Relaxed structures: HfZrN2Cl2

Sheets with different numbers of (0001) layers were taken from layered HfZrN2Cl2, stacked as in the bulk. Each sheet stands free in vacuum, and its atoms and in-plane lattice relaxed.

A sheet of HfZrN2Cl2 (R3m), 1 layer, relaxed in PBE+D3(BJ) (VASP):
6
Lattice="3.5818 0 0 -1.7909 3.1019 0 0 0 19.2106" pbc="T T F"
Cl 1.791 1.034 6.489
Hf 0 0 8.292
N 0 2.068 8.727
N 0 0 10.443
Zr 0 2.068 10.908
Cl 1.791 1.034 12.722

A sheet of HfZrN2Cl2 (R3m), 2 layers, relaxed in PBE+D3(BJ) (VASP):
12
Lattice="3.582 0 0 -1.791 3.1021 0 0 0 28.3928" pbc="T T F"
Cl 1.791 1.034 6.482
Hf 0 0 8.285
N 0 2.068 8.719
N 0 0 10.434
Zr 0 2.068 10.899
Cl 1.791 1.034 12.705
Cl 0 0 15.688
Hf 0 2.068 17.483
N 1.791 1.034 17.917
N 0 2.068 19.633
Zr 1.791 1.034 20.098
Cl 0 0 21.911
